Ta2Co3Au2 (R-3m)

The starting structure is a calculated one from the Alexandria database (agm005558733).

How was it computed?
Structure relaxed by r2SCAN in our DFT code. Also run on that structure: the hybrid HSE06 (our DFT code) and PBEsol+SOC (VASP). Relaxed separately: PBEsol (our DFT code).

Computing times, on virtual CPUs of a shared AMD EPYC server
Method | k-points | One run
r2SCAN (our DFT code) | 10×10×10 | 88 s on 1 CPU
r2SCAN (VASP) | 10×10×10 | not given
PBEsol (our DFT code) | 10×10×10 | 49 s on 1 CPU
PBEsol+SOC (VASP) | 10×10×10 | not given
r2SCAN (our DFT code, second run) | 10×10×10 | 54 s on 1 CPU
HSE06 (our DFT code) | 10×10×10 | 40 s on 16 CPUs
HISS (our DFT code) | 10×10×10 | 40 s on 16 CPUs
PBEsol+DMFT (w2dynamics) | 10×10×10 | not given
One run is the wall time to compute the 7-atom cell from scratch, at fixed geometry with those k-points, plus any analysis of its bands, orbitals and charges, which differs between methods. DMFT's k-points and times are for primitive cells, which can have fewer atoms, and one run covers its bands and all the iterations of its loop.

The properties listed below are for a state with no moment on Co. HSE06 tends to make a metal's bands too wide and its moments too large, so a GGA is often nearer to measurement. The density of states is a broadened average over interpolated bands, and can be 20% or more from the value at the Fermi level itself. A review of the runs doubts the density of states and formation energy from r2SCAN (our DFT code), r2SCAN (our DFT code, second run), HSE06 (our DFT code) and HISS (our DFT code), as a missing or small moment may come from starting with too little spin, or none.

Where are the atoms?
The crystal is trigonal (R-3m). Its primitive cell in fractional coordinates:
a, b, c = 4.225, 4.225, 7.122 Å; α, β, γ = 90°, 107.25°, 60°
Co 0 0 0
Co 0.4707 0.2646 0.206
Co 0.5293 0.7353 0.794
Ta 0.2299 0.385 0.8449
Ta 0.7701 0.615 0.1551
Au 0.7395 0.1302 0.6093
Au 0.2605 0.8698 0.3907

What does the calculation predict?
Property | Method and value
Formation energy (eV/atom) | r2SCAN gives −0.010, PBEsol gives −0.128
Volume per atom (Å³) | r2SCAN gives 14.78, PBEsol gives 14.55
Bulk modulus (GPa) | PBEsol gives 204
Density of states at E_F (states/eV per atom) | r2SCAN gives 0.69, HSE06 gives 0.40, PBEsol gives 0.79, PBEsol+SOC gives 0.82
Shear modulus (GPa) | PBEsol gives 59
Debye temperature from elasticity (K) | PBEsol gives 270
Highest phonon at Γ (cm⁻¹) | PBEsol gives 246

It has no band gap in r2SCAN. It has none in HSE06 or HISS either. Dynamical mean-field theory (PBEsol+DMFT in w2dynamics; U = 7.3 eV and J = 0.88 eV on Co d) describes the paramagnet at 600 K. Such results depend on U and J. The paramagnet is a Fermi liquid. It has a mass enhancement of 1.4 and no large unscreened d moment.

What is known of its stability?
At 0 K, PBEsol finds no imaginary vibration at the zone centre.